Relaxed structures: Ta3Au2

Films of Ta3Au2 with (001) faces were cut to different thicknesses. Each has the bulk's composition, and bare surfaces. The in-plane lattice was held at the bulk's, and all atoms relaxed.

The (001) surface of Ta3Au2 (I4/mmm), 7.6 Å film, relaxed in r2SCAN:
5
Lattice="3.3798 0 0 0 3.3798 0 0 0 19.0746" pbc="T T F"
Au 1.69 1.69 6.485
Ta 0 0 8.02
Ta 1.69 1.69 9.537
Ta 0 0 11.055
Au 1.69 1.69 12.59

The (001) surface of Ta3Au2 (I4/mmm), 7.6 Å film, relaxed in PBEsol:
5
Lattice="3.3652 0 0 0 3.3652 0 0 0 19.0746" pbc="T T F"
Au 1.683 1.683 6.514
Ta 0 0 8.026
Ta 1.683 1.683 9.537
Ta 0 0 11.048
Au 1.683 1.683 12.56

The (001) surface of Ta3Au2 (I4/mmm), 7.6 Å film, relaxed in r2SCAN+SOC:
5
Lattice="3.3766 0 0 0 3.3766 0 0 0 19.0746" pbc="T T F"
Au 1.688 1.688 6.498
Ta 0 0 8.008
Ta 1.688 1.688 9.537
Ta 0 0 11.067
Au 1.688 1.688 12.577

The (001) surface of Ta3Au2 (I4/mmm), 15.2 Å film, relaxed in r2SCAN:
10
Lattice="3.3798 0 0 0 3.3798 0 0 0 26.6802" pbc="T T F"
Au 1.69 1.69 6.45
Ta 0 0 7.981
Ta 1.69 1.69 9.501
Ta 0 0 11.052
Au 1.69 1.69 12.565
Au 0 0 14.116
Ta 1.69 1.69 15.628
Ta 0 0 17.179
Ta 1.69 1.69 18.699
Au 0 0 20.231

The (001) surface of Ta3Au2 (I4/mmm), 15.2 Å film, relaxed in PBEsol:
10
Lattice="3.3652 0 0 0 3.3652 0 0 0 26.6802" pbc="T T F"
Au 1.683 1.683 6.517
Ta 0 0 8.022
Ta 1.683 1.683 9.536
Ta 0 0 11.073
Au 1.683 1.683 12.578
Au 0 0 14.102
Ta 1.683 1.683 15.607
Ta 0 0 17.144
Ta 1.683 1.683 18.658
Au 0 0 20.163

The (001) surface of Ta3Au2 (I4/mmm), 15.2 Å film, relaxed in r2SCAN+SOC:
10
Lattice="3.3766 0 0 0 3.3766 0 0 0 26.6802" pbc="T T F"
Au 1.688 1.688 6.472
Ta 0 0 7.976
Ta 1.688 1.688 9.511
Ta 0 0 11.071
Au 1.688 1.688 12.57
Au 0 0 14.11
Ta 1.688 1.688 15.61
Ta 0 0 17.169
Ta 1.688 1.688 18.704
Au 0 0 20.208

The (001) surface of Ta3Au2 (I4/mmm), 22.8 Å film, relaxed in r2SCAN:
15
Lattice="3.3798 0 0 0 3.3798 0 0 0 34.2858" pbc="T T F"
Au 1.69 1.69 6.408
Ta 0 0 7.942
Ta 1.69 1.69 9.459
Ta 0 0 11.011
Au 1.69 1.69 12.52
Au 0 0 14.076
Ta 1.69 1.69 15.576
Ta 0 0 17.143
Ta 1.69 1.69 18.71
Au 0 0 20.21
Au 1.69 1.69 21.765
Ta 0 0 23.275
Ta 1.69 1.69 24.826
Ta 0 0 26.344
Au 1.69 1.69 27.878

The (001) surface of Ta3Au2 (I4/mmm), 22.8 Å film, relaxed in PBEsol:
15
Lattice="3.3652 0 0 0 3.3652 0 0 0 34.2858" pbc="T T F"
Au 1.683 1.683 6.515
Ta 0 0 8.021
Ta 1.683 1.683 9.533
Ta 0 0 11.072
Au 1.683 1.683 12.574
Au 0 0 14.101
Ta 1.683 1.683 15.593
Ta 0 0 17.143
Ta 1.683 1.683 18.693
Au 0 0 20.185
Au 1.683 1.683 21.712
Ta 0 0 23.214
Ta 1.683 1.683 24.753
Ta 0 0 26.264
Au 1.683 1.683 27.771

The (001) surface of Ta3Au2 (I4/mmm), 22.8 Å film, relaxed in r2SCAN+SOC:
15
Lattice="3.3766 0 0 0 3.3766 0 0 0 34.2858" pbc="T T F"
Au 1.688 1.688 6.438
Ta 0 0 7.945
Ta 1.688 1.688 9.476
Ta 0 0 11.036
Au 1.688 1.688 12.534
Au 0 0 14.079
Ta 1.688 1.688 15.566
Ta 0 0 17.143
Ta 1.688 1.688 18.72
Au 0 0 20.207
Au 1.688 1.688 21.752
Ta 0 0 23.25
Ta 1.688 1.688 24.81
Ta 0 0 26.341
Au 1.688 1.688 27.848
